Relaxed structures: HfTa2C3

In HfTa2C3, every Ta atom was replaced by Ti or Zr. Each began in the structure of HfTa2C3, and the atoms and the lattice relaxed within its symmetry.

HfTa2C3 (P-3m1), relaxed in AM05 (VASP):
{"group": "P-3m1", "cell": {"a": 3.171, "c": 7.766}, "sites": [["C", "1b", 0, 0, 0.5], ["C", "2d", "1/3", "2/3", 0.1744], ["Hf", "1a", 0, 0, 0], ["Ta", "2d", "1/3", "2/3", 0.6625]]}

HfTa2C3 (P-3m1), relaxed in PBE (CP2K):
{"group": "P-3m1", "cell": {"a": 3.188, "c": 7.804}, "sites": [["C", "1b", 0, 0, 0.5], ["C", "2d", "1/3", "2/3", 0.1745], ["Hf", "1a", 0, 0, 0], ["Ta", "2d", "1/3", "2/3", 0.6621]]}

HfTi2C3 (P-3m1), relaxed in AM05 (VASP):
{"group": "P-3m1", "cell": {"a": 3.118, "c": 7.597}, "sites": [["C", "1b", 0, 0, 0.5], ["C", "2d", "1/3", "2/3", 0.1786], ["Hf", "1a", 0, 0, 0], ["Ti", "2d", "1/3", "2/3", 0.6605]]}

HfTi2C3 (P-3m1), relaxed in PBE (CP2K):
{"group": "P-3m1", "cell": {"a": 3.141, "c": 7.651}, "sites": [["C", "1b", 0, 0, 0.5], ["C", "2d", "1/3", "2/3", 0.1775], ["Hf", "1a", 0, 0, 0], ["Ti", "2d", "1/3", "2/3", 0.6609]]}

HfZr2C3 (P-3m1), relaxed in PBEsol (our DFT code):
{"group": "P-3m1", "cell": {"a": 3.287, "c": 8.049}, "sites": [["C", "1b", 0, 0, 0.5], ["C", "2d", "1/3", "2/3", 0.1637], ["Hf", "1a", 0, 0, 0], ["Zr", "2d", "1/3", "2/3", 0.6678]]}

HfZr2C3 (P-3m1), relaxed in AM05 (VASP):
{"group": "P-3m1", "cell": {"a": 3.284, "c": 8.041}, "sites": [["C", "1b", 0, 0, 0.5], ["C", "2d", "1/3", "2/3", 0.1635], ["Hf", "1a", 0, 0, 0], ["Zr", "2d", "1/3", "2/3", 0.668]]}

HfZr2C3 (P-3m1), relaxed in PBE (CP2K):
{"group": "P-3m1", "cell": {"a": 3.305, "c": 8.094}, "sites": [["C", "1b", 0, 0, 0.5], ["C", "2d", "1/3", "2/3", 0.163], ["Hf", "1a", 0, 0, 0], ["Zr", "2d", "1/3", "2/3", 0.6681]]}

HfZr2C3 (P-3m1), held on the lattice of HfTa2C3, relaxed in PBEsol (our DFT code):
{"group": "P-3m1", "cell": {"a": 3.175, "c": 7.779}, "sites": [["C", "1b", 0, 0, 0.5], ["C", "2d", "1/3", "2/3", 0.1637], ["Hf", "1a", 0, 0, 0], ["Zr", "2d", "1/3", "2/3", 0.6679]]}

HfZr2C3 (P-3m1), held on the lattice of HfTa2C3, relaxed in AM05 (VASP):
{"group": "P-3m1", "cell": {"a": 3.171, "c": 7.766}, "sites": [["C", "1b", 0, 0, 0.5], ["C", "2d", "1/3", "2/3", 0.1637], ["Hf", "1a", 0, 0, 0], ["Zr", "2d", "1/3", "2/3", 0.668]]}

HfZr2C3 (P-3m1), held on the lattice of HfTa2C3, relaxed in PBE (CP2K):
{"group": "P-3m1", "cell": {"a": 3.188, "c": 7.804}, "sites": [["C", "1b", 0, 0, 0.5], ["C", "2d", "1/3", "2/3", 0.1631], ["Hf", "1a", 0, 0, 0], ["Zr", "2d", "1/3", "2/3", 0.6681]]}
